Relaxed structures: NiSi2

Superlattices of NiSi2 and CoSi2 were built with (001) interfaces. Each has n planes of Ni and then n of Co, and n was varied. Each stands free: its atoms and lattice relaxed, so the two kinds of layer share one in-plane lattice. The two pure crystals are given unstrained, in the same structure.

CoNiSi4 (P4/mmm), 1 + 1 superlattice, relaxed in PBEsol (VASP):
{"group": "P4/mmm", "cell": {"a": 3.771, "c": 5.338}, "sites": [["Co", "1a", 0, 0, 0], ["Ni", "1d", 0.5, 0.5, 0.5], ["Si", "4i", 0, 0.5, 0.2459]]}

CoNiSi4 (P4/nmm), 2 + 2 superlattice, relaxed in PBEsol (VASP):
{"group": "P4/nmm", "origin": 2, "cell": {"a": 3.764, "c": 10.723}, "sites": [["Co", "2c", 0.25, 0.25, 0.3732], ["Ni", "2c", 0.25, 0.25, 0.8763], ["Si", "2a", 0.25, 0.75, 0], ["Si", "2b", 0.25, 0.75, 0.5], ["Si", "4f", 0.25, 0.75, 0.254]]}
